Relaxed structures: V4N3

In V4N3, a fraction x of the V atoms was replaced by Ta. Every composition used one cell of 14 atoms with 8 of these sites, and the atoms and the lattice relaxed.

V4N3 (Fmmm), relaxed in r2SCAN (VASP):
{"group": "Fmmm", "cell": {"a": 5.749, "b": 5.756, "c": 7.967}, "sites": [["N", "4a", 0, 0, 0], ["N", "8f", 0.25, 0.25, 0.25], ["V", "8e", 0.25, 0.25, 0], ["V", "8i", 0, 0, 0.2551]]}

V4N3 (Fmmm), relaxed in PBEsol (VASP):
{"group": "Fmmm", "cell": {"a": 5.708, "b": 5.716, "c": 7.95}, "sites": [["N", "4a", 0, 0, 0], ["N", "8f", 0.25, 0.25, 0.25], ["V", "8e", 0.25, 0.25, 0], ["V", "8i", 0, 0, 0.2476]]}

TaV3N3 (C2/m), relaxed in r2SCAN (VASP):
{"group": "C2/m", "cell": {"a": 5.858, "b": 8.209, "c": 4.117, "beta": 134.56}, "sites": [["N", "2a", 0, 0, 0], ["N", "4h", 0, 0.2433, 0.5], ["Ta", "2d", 0, 0.5, 0.5], ["V", "2c", 0, 0, 0.5], ["V", "4g", 0, 0.2601, 0]]}

TaV3N3 (C2/m), relaxed in PBEsol (VASP):
{"group": "C2/m", "cell": {"a": 5.815, "b": 8.183, "c": 4.078, "beta": 134.43}, "sites": [["N", "2a", 0, 0, 0], ["N", "4h", 0, 0.2433, 0.5], ["Ta", "2d", 0, 0.5, 0.5], ["V", "2c", 0, 0, 0.5], ["V", "4g", 0, 0.2513, 0]]}

Ta2V2N3 (Fmmm), relaxed in r2SCAN (VASP):
{"group": "Fmmm", "cell": {"a": 5.974, "b": 5.985, "c": 8.429}, "sites": [["N", "4a", 0, 0, 0], ["N", "8f", 0.25, 0.25, 0.25], ["Ta", "8e", 0.25, 0.25, 0], ["V", "8i", 0, 0, 0.2656]]}

Ta2V2N3 (Fmmm), relaxed in PBEsol (VASP):
{"group": "Fmmm", "cell": {"a": 5.932, "b": 5.939, "c": 8.393}, "sites": [["N", "4a", 0, 0, 0], ["N", "8f", 0.25, 0.25, 0.25], ["Ta", "8e", 0.25, 0.25, 0], ["V", "8i", 0, 0, 0.2552]]}

Ta3VN3 (Fmm2), relaxed in r2SCAN (VASP):
{"group": "Fmm2", "cell": {"a": 6.096, "b": 6.105, "c": 8.526}, "sites": [["N", "4a", 0, 0, 0.9987], ["N", "8b", 0.25, 0.25, 0.2513], ["Ta", "4a", 0, 0, 0.2656], ["Ta", "8b", 0.25, 0.25, 0.0019], ["V", "4a", 0, 0, 0.7292]]}

Ta3VN3 (Fmm2), relaxed in PBEsol (VASP):
{"group": "Fmm2", "cell": {"a": 6.057, "b": 6.063, "c": 8.485}, "sites": [["N", "4a", 0, 0, 0.9967], ["N", "8b", 0.25, 0.25, 0.2508], ["Ta", "4a", 0, 0, 0.2574], ["Ta", "8b", 0.25, 0.25, 0.0014], ["V", "4a", 0, 0, 0.7414]]}

Ta4N3 (Fmmm), relaxed in r2SCAN (VASP):
{"group": "Fmmm", "cell": {"a": 6.201, "b": 6.208, "c": 8.592}, "sites": [["N", "4a", 0, 0, 0], ["N", "8f", 0.25, 0.25, 0.25], ["Ta", "8e", 0.25, 0.25, 0], ["Ta", "8i", 0, 0, 0.2691]]}

Ta4N3 (Fmmm), relaxed in PBEsol (VASP):
{"group": "Fmmm", "cell": {"a": 6.161, "b": 6.171, "c": 8.552}, "sites": [["N", "4a", 0, 0, 0], ["N", "8f", 0.25, 0.25, 0.25], ["Ta", "8e", 0.25, 0.25, 0], ["Ta", "8i", 0, 0, 0.2605]]}
